Crystal record: ZnGePAs (R3m)

ZnGePAs was modelled from ZnSnPAs (R3m; itself made from InP by substitution) by replacing Sn by Ge.

PBE: plane-wave DFT (Quantum ESPRESSO), gave the structure
PET-OMat-S: machine-learned potential, relaxed for itself

Computing times, on virtual CPUs of a shared server
Method | k-points | One run
PBE (Quantum ESPRESSO) | 10×10×10 | 93 s on 8 CPUs
SCAN (GPAW) | 10×10×10 | not given
PET-OMat-S | n/a | under 1 s on 1 CPU
One run is the wall time to compute the 4-atom cell from scratch, at fixed geometry with those k-points, plus any analysis of its bands, orbitals and charges, which differs between methods.

The density of states is a broadened average over interpolated bands, and can be 20% or more from the value at the Fermi level itself. The formation energy's elemental references include orthorhombic P. The Fermi velocity is from interpolated bands, which at times puts it 10 to 20% too low.

Property | PBE | PET-OMat-S
Formation energy (eV/atom) | −0.076 | −0.075
Volume per atom (Å³) | 22.28 | 22.29
Bulk modulus (GPa) | n/a | 59
Density of states at E_F (states/eV per atom) | 0.23 | n/a
Mean Fermi velocity (10⁵ m/s) | 4.3 | n/a

It has no band gap in PBE.

At 0 K, PET-OMat-S finds no imaginary vibration in a supercell of 32 atoms.

data_ZnGePAs
_symmetry_space_group_name_H-M 'R3m'
_symmetry_Int_Tables_number 160
_cell_length_a 3.992
_cell_length_b 3.992
_cell_length_c 19.37
_cell_angle_alpha 90
_cell_angle_beta 90
_cell_angle_gamma 120
loop_
_atom_site_label
_atom_site_fract_x
_atom_site_fract_y
_atom_site_fract_z
P1 0 0 0.1215
Zn1 0 0 0.9965
As1 0 0 0.6283
Ge1 0 0 0.5036